Orthorhombic CAuClSe from first principles

This crystal was modelled from CAuClO (Cmcm) by replacing O by Se.

Method
Structure relaxed by HSE06+D3 in the program VASP. Also run on that structure: the hybrid HISS+SOC (our DFT code). Relaxed separately: r2SCAN+D3(BJ) (our DFT code).

Computing times, on virtual CPUs of a shared AMD EPYC server
Method | k-points | One run
HSE06+D3 (VASP) | 4×3×4 | not given
r2SCAN+D3(BJ) (our DFT code) | 5×4×5 | 41 s on 1 CPU
r2SCAN+D4 (our DFT code) | 5×4×5 | 28 s on 1 CPU
TASK (VASP) | 5×4×5 | not given
HISS+SOC (our DFT code) | 4×3×4 | 2.5 min on 8 CPUs
HSE06+BSE (VASP) | 6×5×6 | not given
One run is the wall time to compute the 8-atom cell from scratch, at fixed geometry with those k-points, plus any analysis of its bands, orbitals and charges, which differs between methods. Semilocal runs correct the energies, forces and stresses of HSE06+D3 (VASP) and HISS+SOC (our DFT code) for a coarse k-mesh, and a single run's time leaves them out. The time of a method with +BSE in its name includes its semilocal bands and screening, but not the run whose gap it borrows.

An atom moved by 1.0 Å as the cell relaxed, so its bonds may not be those that it was built with. The cell's proportions changed by 23% as it relaxed. The formation energy's elemental references include diamond-cubic C. HSE06+D3 (VASP): In tests on layered crystals, this functional mostly had a layer's own lattice within 1%, but put the layers 2 to 3% too far apart. HISS is a doubly range-separated hybrid on PBE, with exact exchange only at middle range. The HSE06+D3 k-mesh is coarse, which can put its gap about 0.05 eV off.

Properties
Method | Band gap (eV) | Formation energy (eV/atom) | Volume per atom (Å³) | Harmonic-mean electron mass (m_e)
HSE06+D3 | 2.98 | n/a | 29.56 | 0.795
r2SCAN+D3(BJ) | 1.92 | 0.415 | 26.38 | 0.846
HISS+SOC | 3.20 | n/a | n/a | 0.752

In HSE06+D3 the gap is indirect; the valence edge is mainly Cl p and Au d; the conduction edge is mainly Se p and C p. The machine-learned potential MACE-MPA-0+D3(BJ) has no result, as it relaxes the crystal to another structure. Excitons were added by the Bethe-Salpeter equation (HSE06+BSE, in VASP), on r2SCAN bands moved rigidly to the gap of HSE06+D3. In tests, such excitons' binding energies lay 10 to 90% above those of published calculations. The ions are held still. In a polar crystal their screening weakens the real binding, at times severalfold if it is well under 1 eV. HSE06's gap is often 1 to 3 eV too narrow in a wide-gap crystal, and about 1 eV in a thin film, which puts the excitons too low by as much, and an index up to 15% too high. In HSE06+BSE, the lowest direct exciton's binding energy is 1.25 eV and the lowest bright exciton's energy is 2.11 eV. The binding energy counts from the smallest direct gap, and that exciton is dark or weak.

Stability
At 0 K, rVV10 in our DFT code finds almost no stiffness against one strain, though r2SCAN+D4 in our DFT code finds no imaginary vibration at the zone centre. In r2SCAN+D3(BJ) it is unstable against its elements.

Structure
The crystal is orthorhombic (Cmcm). Its primitive cell in fractional coordinates:
a, b, c = 4.151, 6.632, 8.839 Å; α, β, γ = 90°, 76.42°, 90°
C 0.1803 0.25 0.6393
C 0.8197 0.75 0.3607
Se 0.0848 0.25 0.8304
Se 0.9152 0.75 0.1696
Cl 0.5786 0.75 0.8428
Cl 0.4214 0.25 0.1572
Au 0.2899 0.25 0.4202
Au 0.7101 0.75 0.5798